Relaxed structures: Al2NP

In Al2NP, one N atom in 7 was replaced by C, O or Si. All runs used one cell of 28 atoms, in which the atoms and the lattice relaxed.

C substituting for N in Al2NP (R-3m), 1 in 7, relaxed in PBEsol (VASP):
{"group": "R-3", "cell": {"a": 8.282, "c": 16.681}, "sites": [["Al", "6c", 0, 0, 0.2637], ["Al", "18f", 0.046, 0.8123, 0.9317], ["Al", "18f", 0.0475, 0.8101, 0.4013], ["C", "3a", 0, 0, 0], ["N", "18f", 0.0446, 0.8112, 0.6667], ["P", "3b", 0, 0, 0.5], ["P", "18f", 0.0466, 0.8054, 0.1687]]}

Si substituting for N in Al2NP (R-3m), 1 in 7, relaxed in PBEsol (VASP):
{"group": "R-3", "cell": {"a": 8.602, "c": 16.645}, "sites": [["Al", "6c", 0, 0, 0.2541], ["Al", "18f", 0.0404, 0.8169, 0.3922], ["Al", "18f", 0.0589, 0.5661, 0.5856], ["N", "18f", 0.0335, 0.8246, 0.6762], ["P", "3b", 0, 0, 0.5], ["P", "18f", 0.0685, 0.586, 0.8322], ["Si", "3a", 0, 0, 0]]}
